Relaxed structures: AuPS2

In AuPS2, every P atom was replaced by As or Sb. Each began in the structure of AuPS2, and the atoms and the lattice relaxed within its symmetry.

AuPS2 (Pm), relaxed in rev-vdW-DF2 (Quantum ESPRESSO):
{"group": "Pm", "cell": {"a": 5.302, "b": 3.241, "c": 5.565, "beta": 112.17}, "sites": [["Au", "1a", 0.9944, 0, 0.0014], ["P", "1a", 0.1304, 0, 0.6572], ["S", "1a", 0.801, 0, 0.3201], ["S", "1b", 0.4086, 0.5, 0.6605]]}

AuPS2 (Pm), relaxed in rVV10 (VASP):
{"group": "Pm", "cell": {"a": 5.322, "b": 3.274, "c": 5.622, "beta": 111.73}, "sites": [["Au", "1a", 0.9941, 0, 0.0008], ["P", "1a", 0.1299, 0, 0.6558], ["S", "1a", 0.8035, 0, 0.3231], ["S", "1b", 0.4069, 0.5, 0.6594]]}

AuPS2 (Pm), relaxed in BEEF-vdW (VASP):
{"group": "Pm", "cell": {"a": 5.622, "b": 3.273, "c": 5.832, "beta": 110.09}, "sites": [["Au", "1a", 0.0005, 0, 0.0009], ["P", "1a", 0.6529, 0, 0.1249], ["S", "1a", 0.3311, 0, 0.8343], ["S", "1b", 0.6546, 0.5, 0.3743]]}

AuPS2 (Pm), relaxed in r2SCAN+D4 (VASP):
{"group": "Pm", "cell": {"a": 5.347, "b": 3.22, "c": 5.527, "beta": 111.91}, "sites": [["Au", "1a", 0.9956, 0, 0.9994], ["P", "1a", 0.1289, 0, 0.6562], ["S", "1a", 0.8092, 0, 0.3214], ["S", "1b", 0.4007, 0.5, 0.6621]]}

AuAsS2 (Pm), relaxed in rev-vdW-DF2 (Quantum ESPRESSO):
{"group": "Pm", "cell": {"a": 5.234, "b": 3.406, "c": 5.764, "beta": 112.24}, "sites": [["As", "1a", 0.1362, 0, 0.6643], ["Au", "1a", 0.9843, 0, 0.0113], ["S", "1a", 0.7818, 0, 0.3086], ["S", "1b", 0.4321, 0.5, 0.6549]]}

AuAsS2 (Pm), relaxed in r2SCAN+D3(BJ) (VASP):
{"group": "Pm", "cell": {"a": 5.271, "b": 3.365, "c": 5.698, "beta": 112.32}, "sites": [["As", "1a", 0.134, 0, 0.6633], ["Au", "1a", 0.9878, 0, 0.0097], ["S", "1a", 0.7898, 0, 0.309], ["S", "1b", 0.4228, 0.5, 0.6571]]}

AuAsS2 (Pm), relaxed in rVV10 (VASP):
{"group": "Pm", "cell": {"a": 5.252, "b": 3.446, "c": 5.822, "beta": 111.78}, "sites": [["As", "1a", 0.1361, 0, 0.6633], ["Au", "1a", 0.9848, 0, 0.0123], ["S", "1a", 0.7831, 0, 0.3117], ["S", "1b", 0.4303, 0.5, 0.6518]]}

AuAsS2 (Pm), relaxed in BEEF-vdW (VASP):
{"group": "Pm", "cell": {"a": 5.817, "b": 3.445, "c": 5.837, "beta": 110.37}, "sites": [["As", "1a", 0.6594, 0, 0.1294], ["Au", "1a", 0.0106, 0, 0.993], ["S", "1a", 0.3181, 0, 0.8197], ["S", "1b", 0.651, 0.5, 0.3922]]}

AuAsS2 (Pm), relaxed in r2SCAN+D4 (VASP):
{"group": "Pm", "cell": {"a": 5.319, "b": 3.37, "c": 5.705, "beta": 112.15}, "sites": [["As", "1a", 0.1334, 0, 0.6629], ["Au", "1a", 0.9877, 0, 0.0089], ["S", "1a", 0.7933, 0, 0.3096], ["S", "1b", 0.4201, 0.5, 0.6577]]}

AuSbS2 (Pm), unstable to distortion according to a learned potential, relaxed in rev-vdW-DF2 (Quantum ESPRESSO):
{"group": "Pm", "cell": {"a": 5.229, "b": 3.648, "c": 5.982, "beta": 112.13}, "sites": [["Au", "1a", 0.9808, 0, 0.0274], ["S", "1a", 0.7609, 0, 0.3011], ["S", "1b", 0.4476, 0.5, 0.6377], ["Sb", "1a", 0.1451, 0, 0.6729]]}

AuSbS2 (Pm), unstable to distortion according to a learned potential, relaxed in r2SCAN+D3(BJ) (VASP):
{"group": "Pm", "cell": {"a": 5.279, "b": 3.612, "c": 5.933, "beta": 112.53}, "sites": [["Au", "1a", 0.9841, 0, 0.0249], ["S", "1a", 0.7679, 0, 0.2977], ["S", "1b", 0.4406, 0.5, 0.6445], ["Sb", "1a", 0.1417, 0, 0.6721]]}

AuSbS2 (Pm), unstable to distortion according to a learned potential, relaxed in rVV10 (VASP) (doubtful: it relaxed to a cell whose proportions differ from the given one's by over 8%):
{"group": "Pm", "cell": {"a": 5.232, "b": 3.692, "c": 6.046, "beta": 111.9}, "sites": [["Au", "1a", 0.9813, 0, 0.0284], ["S", "1a", 0.7601, 0, 0.3025], ["S", "1b", 0.4478, 0.5, 0.6359], ["Sb", "1a", 0.1451, 0, 0.6723]]}

AuSbS2 (Pm), unstable to distortion according to a learned potential, relaxed in BEEF-vdW (VASP):
{"group": "Pm", "cell": {"a": 5.885, "b": 3.69, "c": 6.06, "beta": 110.31}, "sites": [["Au", "1a", 0.9892, 0, 0.0231], ["S", "1a", 0.8035, 0, 0.3077], ["S", "1b", 0.407, 0.5, 0.6425], ["Sb", "1a", 0.1347, 0, 0.6658]]}

AuSbS2 (Pm), unstable to distortion according to a learned potential, relaxed in r2SCAN+D4 (VASP):
{"group": "Pm", "cell": {"a": 5.329, "b": 3.617, "c": 5.942, "beta": 112.37}, "sites": [["Au", "1a", 0.9836, 0, 0.0236], ["S", "1a", 0.7718, 0, 0.2981], ["S", "1b", 0.4382, 0.5, 0.646], ["Sb", "1a", 0.1409, 0, 0.6714]]}

AuAsS2 (Pm), held on the lattice of AuPS2, relaxed in HSE06+D3 (VASP):
{"group": "Pm", "cell": {"a": 5.496, "b": 3.215, "c": 5.54, "beta": 110.1}, "sites": [["As", "1a", 0.1368, 0, 0.6625], ["Au", "1a", 0.9915, 0, 0.0174], ["S", "1a", 0.7997, 0, 0.3264], ["S", "1b", 0.4064, 0.5, 0.6328]]}

AuAsS2 (Pm), held on the lattice of AuPS2, relaxed in rev-vdW-DF2 (Quantum ESPRESSO):
{"group": "Pm", "cell": {"a": 5.302, "b": 3.241, "c": 5.565, "beta": 112.17}, "sites": [["As", "1a", 0.1425, 0, 0.668], ["Au", "1a", 0.9869, 0, 0.0191], ["S", "1a", 0.7754, 0, 0.3163], ["S", "1b", 0.4296, 0.5, 0.6356]]}

AuAsS2 (Pm), held on the lattice of AuPS2, relaxed in r2SCAN+D3(BJ) (VASP):
{"group": "Pm", "cell": {"a": 5.299, "b": 3.216, "c": 5.521, "beta": 112.07}, "sites": [["As", "1a", 0.1394, 0, 0.6659], ["Au", "1a", 0.9898, 0, 0.0168], ["S", "1a", 0.7825, 0, 0.3161], ["S", "1b", 0.4227, 0.5, 0.6404]]}

AuAsS2 (Pm), held on the lattice of AuPS2, relaxed in rVV10 (VASP):
{"group": "Pm", "cell": {"a": 5.322, "b": 3.274, "c": 5.622, "beta": 111.72}, "sites": [["As", "1a", 0.1421, 0, 0.6668], ["Au", "1a", 0.9871, 0, 0.0194], ["S", "1a", 0.7772, 0, 0.3189], ["S", "1b", 0.428, 0.5, 0.634]]}

AuAsS2 (Pm), held on the lattice of AuPS2, relaxed in BEEF-vdW (VASP):
{"group": "Pm", "cell": {"a": 5.622, "b": 3.273, "c": 5.834, "beta": 110.11}, "sites": [["As", "1a", 0.6615, 0, 0.1349], ["Au", "1a", 0.0155, 0, 0.9917], ["S", "1a", 0.3259, 0, 0.811], ["S", "1b", 0.6362, 0.5, 0.3967]]}

AuAsS2 (Pm), held on the lattice of AuPS2, relaxed in r2SCAN+D4 (VASP):
{"group": "Pm", "cell": {"a": 5.347, "b": 3.22, "c": 5.527, "beta": 111.91}, "sites": [["As", "1a", 0.1388, 0, 0.6654], ["Au", "1a", 0.9894, 0, 0.0158], ["S", "1a", 0.7858, 0, 0.3166], ["S", "1b", 0.4203, 0.5, 0.6412]]}
